Relaxed structures: B3Si

In B3Si, one B atom in 24 (site 4 of 4) was replaced by C, N or Ge. All runs used one cell of 32 atoms, in which the atoms and the lattice relaxed.

C substituting for B (site 4 of 4) in B3Si (Imma), 1 in 24, relaxed in r2SCAN (VASP):
32
Lattice="0 0.0241 6.1392 4.1855 6.2903 3.0939 -4.1855 6.2903 3.0939" pbc="T T T"
C 0 0.848 1.724
Si -1.943 3.16 2.689
Si 1.943 3.16 2.689
B -0.924 1.44 3.058
B 0.924 1.44 3.058
B -0.933 4.876 3.071
B 0.933 4.876 3.071
B -1.47 6.281 4.028
B 1.47 6.281 4.028
B 0 0.926 4.482
B 0 5.359 4.469
B 0 7.166 4.494
B -2.72 6.286 5.211
B 2.72 6.286 5.211
Si 0 1.913 6.217
Si 0 4.357 6.163
Si 0 8.242 6.168
Si 0 10.639 6.188
B -2.721 6.326 7.106
B 2.721 6.326 7.106
B 0 5.445 7.823
B 0 7.246 7.848
B 0 11.658 7.872
B -1.463 6.338 8.275
B 1.463 6.338 8.275
B -0.931 7.737 9.242
B 0.931 7.737 9.242
B -0.93 11.183 9.273
B 0.93 11.183 9.273
Si -1.952 9.45 9.609
Si 1.952 9.45 9.609
B 0 11.723 10.659

C substituting for B (site 4 of 4) in B3Si (Imma), 1 in 24, relaxed in PBEsol (Quantum ESPRESSO):
32
Lattice="0 0.0246 6.1311 4.165 6.2851 3.0903 -4.165 6.2851 3.0903" pbc="T T T"
C 0 0.844 1.73
Si -1.934 3.157 2.689
Si 1.934 3.157 2.689
B -0.92 1.437 3.054
B 0.92 1.437 3.054
B -0.93 4.874 3.069
B 0.93 4.874 3.069
B -1.467 6.277 4.019
B 1.467 6.277 4.019
B 0 0.923 4.475
B 0 5.359 4.462
B 0 7.16 4.485
B -2.702 6.283 5.21
B 2.702 6.283 5.21
Si 0 1.907 6.213
Si 0 4.355 6.157
Si 0 8.232 6.159
Si 0 10.635 6.18
B -2.704 6.32 7.093
B 2.704 6.32 7.093
B 0 5.441 7.817
B 0 7.236 7.839
B 0 11.657 7.863
B -1.46 6.332 8.269
B 1.46 6.332 8.269
B -0.927 7.73 9.229
B 0.927 7.73 9.229
B -0.926 11.176 9.261
B 0.926 11.176 9.261
Si -1.94 9.443 9.592
Si 1.94 9.443 9.592
B 0 11.714 10.642

N substituting for B (site 4 of 4) in B3Si (Imma), 1 in 24, relaxed in r2SCAN (VASP):
32
Lattice="0 0.0152 6.1292 4.1212 6.3858 3.0793 -4.1212 6.3858 3.0793" pbc="T T T"
N 0 1.178 1.836
Si -1.912 3.211 2.71
Si 1.912 3.211 2.71
B -0.924 4.982 3.019
B 0.924 4.982 3.019
B -0.923 1.506 3.153
B 0.923 1.506 3.153
B -1.505 6.391 3.966
B 1.505 6.391 3.966
B 0 5.481 4.42
B 0 7.259 4.448
B 0 0.926 4.546
B -2.863 6.307 5.064
B 2.863 6.307 5.064
Si 0 4.457 6.094
Si 0 8.341 6.101
Si 0 10.735 6.181
Si 0 2.01 6.312
B -2.685 6.418 7.05
B 2.685 6.418 7.05
B 0 5.542 7.757
B 0 7.353 7.791
B 0 11.461 7.911
B -1.446 6.438 8.208
B 1.446 6.438 8.208
B -0.923 7.843 9.187
B 0.923 7.843 9.187
B -0.922 11.318 9.303
B 0.922 11.318 9.303
Si -1.945 9.565 9.607
Si 1.945 9.565 9.607
B 0 11.892 10.672

N substituting for B (site 4 of 4) in B3Si (Imma), 1 in 24, relaxed in PBEsol (Quantum ESPRESSO):
32
Lattice="0 0.0129 6.1231 4.0975 6.3809 3.0739 -4.0975 6.3809 3.0739" pbc="T T T"
N 0 1.147 1.843
Si -1.895 3.21 2.708
Si 1.895 3.21 2.708
B -0.922 4.982 3.015
B 0.922 4.982 3.015
B -0.921 1.498 3.149
B 0.921 1.498 3.149
B -1.502 6.389 3.959
B 1.502 6.389 3.959
B 0 5.483 4.411
B 0 7.255 4.436
B 0 0.918 4.541
B -2.847 6.31 5.068
B 2.847 6.31 5.068
Si 0 4.455 6.085
Si 0 8.33 6.09
Si 0 10.73 6.16
Si 0 1.998 6.304
B -2.665 6.411 7.036
B 2.665 6.411 7.036
B 0 5.539 7.75
B 0 7.343 7.782
B 0 11.441 7.902
B -1.442 6.432 8.205
B 1.442 6.432 8.205
B -0.92 7.835 9.174
B 0.92 7.835 9.174
B -0.926 11.313 9.289
B 0.926 11.313 9.289
Si -1.933 9.556 9.587
Si 1.933 9.556 9.587
B 0 11.886 10.651

Ge substituting for B (site 4 of 4) in B3Si (Imma), 1 in 24, relaxed in r2SCAN (VASP):
32
Lattice="0 -0.029 6.2757 4.2216 6.3393 3.1086 -4.2216 6.3393 3.1086" pbc="T T T"
Ge 0 1.021 1.49
Si -1.986 3.183 2.731
Si 1.986 3.183 2.731
B -0.927 4.895 3.094
B 0.927 4.895 3.094
B -1.464 6.286 4.081
B 1.464 6.286 4.081
B 0 0.948 4.439
B 0 5.399 4.5
B 0 7.199 4.547
B -2.651 6.217 5.339
B 2.651 6.217 5.339
Si 0 2.229 5.906
Si 0 4.508 6.241
Si 0 10.68 6.233
B -3.084 7.735 6.285
B 3.084 7.735 6.285
Si 0 8.242 6.271
B -2.725 6.321 7.24
B 2.725 6.321 7.24
B 0 5.458 7.984
B 0 7.256 8.011
B 0 11.603 7.986
B -1.48 6.328 8.452
B 1.48 6.328 8.452
B -0.935 7.725 9.427
B 0.935 7.725 9.427
B -0.943 11.206 9.408
B 0.943 11.206 9.408
Si -1.926 9.472 9.784
Si 1.926 9.472 9.784
B 0 11.791 10.811

Ge substituting for B (site 4 of 4) in B3Si (Imma), 1 in 24, relaxed in PBEsol (Quantum ESPRESSO):
32
Lattice="0 -0.0276 6.2706 4.1923 6.3339 3.1075 -4.1923 6.3339 3.1075" pbc="T T T"
Ge 0 1.026 1.464
Si -1.966 3.177 2.734
Si 1.966 3.177 2.734
B -0.924 4.894 3.097
B 0.924 4.894 3.097
B -1.461 6.285 4.076
B 1.461 6.285 4.076
B 0 0.933 4.435
B 0 5.4 4.497
B 0 7.193 4.543
B -2.633 6.212 5.342
B 2.633 6.212 5.342
Si 0 2.244 5.873
Si 0 4.523 6.244
Si 0 10.672 6.232
B -3.075 7.724 6.279
B 3.075 7.724 6.279
Si 0 8.23 6.269
B -2.702 6.312 7.231
B 2.702 6.312 7.231
B 0 5.457 7.989
B 0 7.248 8.011
B 0 11.595 7.989
B -1.476 6.324 8.453
B 1.476 6.324 8.453
B -0.931 7.718 9.423
B 0.931 7.718 9.423
B -0.939 11.197 9.406
B 0.939 11.197 9.406
Si -1.918 9.464 9.776
Si 1.918 9.464 9.776
B 0 11.777 10.805
